Relaxed structures: W2Mo2Ge3Si5

One point defect at a time was put into W2Mo2Ge3Si5: Mo vacancy (next to 5 Ge and 5 Si); Ge-on-Mo antisite (next to 3 Ge and 7 Si). The perfect cell has 24 atoms. Its lattice was held, and the atoms relaxed.

W2Mo2Ge3Si5 (Pm), relaxed in r2SCAN (VASP):
{"group": "Pm", "cell": {"a": 4.592, "b": 4.599, "c": 7.968, "beta": 90.13}, "sites": [["Ge", "1a", 0.5011, 0, 0.8339], ["Ge", "1b", 0.251, 0.5, 0.4117], ["Ge", "1b", 0.7454, 0.5, 0.5864], ["Mo", "1a", 0.5, 0, 0.4972], ["Mo", "1b", 0.7479, 0.5, 0.245], ["Si", "1a", 0.0119, 0, 0.6653], ["Si", "1a", 0.5005, 0, 0.1714], ["Si", "1a", 0.9895, 0, 0.3291], ["Si", "1b", 0.2485, 0.5, 0.0784], ["Si", "1b", 0.7572, 0.5, 0.9243], ["W", "1a", 0.0014, 0, 0.0035], ["W", "1b", 0.2457, 0.5, 0.7539]]}

W2Mo2Ge3Si5 (Pm), relaxed in PBEsol (VASP):
{"group": "Pm", "cell": {"a": 4.588, "b": 4.581, "c": 7.944, "beta": 90.11}, "sites": [["Ge", "1a", 0.5017, 0, 0.1661], ["Ge", "1b", 0.2507, 0.5, 0.5881], ["Ge", "1b", 0.7457, 0.5, 0.4141], ["Mo", "1a", 0.5, 0, 0.5028], ["Mo", "1b", 0.7479, 0.5, 0.7549], ["Si", "1a", 0.011, 0, 0.335], ["Si", "1a", 0.5002, 0, 0.8287], ["Si", "1a", 0.9902, 0, 0.6704], ["Si", "1b", 0.249, 0.5, 0.921], ["Si", "1b", 0.7564, 0.5, 0.0761], ["W", "1a", 0.0017, 0, 0.9965], ["W", "1b", 0.2456, 0.5, 0.2463]]}

A neutral Mo vacancy (next to 5 Ge and 5 Si) in W2Mo2Ge3Si5 (Pm), 24-atom cell, relaxed in r2SCAN (VASP):
23
Lattice="-4.5916 4.5994 -0.0133 4.5916 4.5994 0.0133 4.6323 0 -7.9549" pbc="T T T"
Si 5.756 2.318 -7.341
Si 5.756 6.881 -7.341
Ge 2.335 4.599 -6.556
Ge 6.898 4.599 -6.616
W 3.505 2.302 -6.001
W 3.505 6.896 -6.001
Si -0.064 4.599 -5.296
Si 4.551 4.599 -5.27
Ge 1.22 2.388 -4.646
Ge 1.22 6.811 -4.646
Mo -2.274 4.599 -3.971
Ge 3.43 2.4 -3.302
Ge 3.43 6.799 -3.302
Si 0.079 4.599 -2.647
Si 4.7 4.599 -2.612
Mo 1.157 2.302 -1.952
Mo 1.157 6.897 -1.952
Si -2.271 4.599 -1.374
Si 2.271 4.599 -1.399
Si -1.149 2.322 -0.64
Si -1.149 6.877 -0.64
W -0.009 4.599 -0.031
W 4.587 4.599 -0.011

A neutral Mo vacancy (next to 5 Ge and 5 Si) in W2Mo2Ge3Si5 (Pm), 24-atom cell, relaxed in PBEsol (VASP):
23
Lattice="-4.5881 4.5808 -0.0226 4.5881 4.5808 0.0226 4.6126 0 -7.9211" pbc="T T T"
Si 5.74 2.308 -7.304
Si 5.74 6.854 -7.304
Ge 6.876 4.581 -6.582
Ge 2.318 4.581 -6.526
W 3.491 2.291 -5.975
W 3.491 6.87 -5.975
Si -0.072 4.581 -5.28
Si 4.538 4.581 -5.237
Ge 1.21 2.382 -4.625
Ge 1.21 6.779 -4.625
Mo -2.281 4.581 -3.964
Ge 3.42 2.395 -3.286
Ge 3.42 6.767 -3.286
Si 0.071 4.581 -2.647
Si 4.689 4.581 -2.596
Mo 1.151 2.291 -1.944
Mo 1.151 6.871 -1.944
Si -2.271 4.581 -1.371
Si 2.27 4.581 -1.399
Si -1.151 2.311 -0.645
Si -1.151 6.85 -0.645
W -0.01 4.581 -0.031
W 4.583 4.581 -0.001

A neutral Ge-on-Mo antisite (next to 3 Ge and 7 Si) in W2Mo2Ge3Si5 (Pm), 24-atom cell, relaxed in r2SCAN (VASP):
24
Lattice="-4.5916 4.5994 -0.0133 4.5916 4.5994 0.0133 4.6323 0 -7.9549" pbc="T T T"
Si 5.737 2.3 -7.329
Si 5.73 6.899 -7.183
Ge 2.321 4.604 -6.663
Ge 6.912 4.595 -6.65
W 3.49 2.3 -6.027
W 3.49 6.899 -6.009
Si -0.005 4.599 -5.317
Si 4.587 4.599 -5.304
Ge 1.198 6.899 -4.691
Ge 1.174 2.3 -4.629
Mo -2.25 4.607 -4.008
Mo 2.342 4.592 -3.995
Ge 3.478 2.3 -3.303
Ge 3.433 6.899 -3.293
Si 0.073 4.546 -2.677
Si 4.665 4.653 -2.664
Mo 1.158 2.3 -1.942
Ge 1.081 6.899 -1.68
Si 2.342 4.515 -1.404
Si -2.249 4.684 -1.417
Si -1.085 2.3 -0.629
Si -1.258 6.899 -0.564
W -0.001 4.632 -0.069
W 4.591 4.566 -0.056

A neutral Ge-on-Mo antisite (next to 3 Ge and 7 Si) in W2Mo2Ge3Si5 (Pm), 24-atom cell, relaxed in PBEsol (VASP):
24
Lattice="-4.5881 4.5808 -0.0226 4.5881 4.5808 0.0226 4.6126 0 -7.9211" pbc="T T T"
Si 5.724 2.29 -7.294
Si 5.713 6.871 -7.172
Ge 2.305 4.586 -6.632
Ge 6.893 4.576 -6.61
W 3.476 2.29 -5.995
W 3.475 6.871 -5.976
Si -0.014 4.579 -5.297
Si 4.574 4.582 -5.274
Ge 1.184 6.871 -4.674
Ge 1.167 2.29 -4.616
Mo -2.261 4.585 -3.996
Mo 2.327 4.577 -3.973
Ge 3.454 2.29 -3.278
Ge 3.435 6.871 -3.28
Si 0.059 4.526 -2.665
Si 4.647 4.635 -2.642
Mo 1.151 2.29 -1.931
Ge 1.096 6.871 -1.744
Si 2.336 4.503 -1.382
Si -2.252 4.659 -1.405
Si -1.091 2.29 -0.63
Si -1.247 6.871 -0.571
W 0 4.611 -0.058
W 4.589 4.55 -0.036
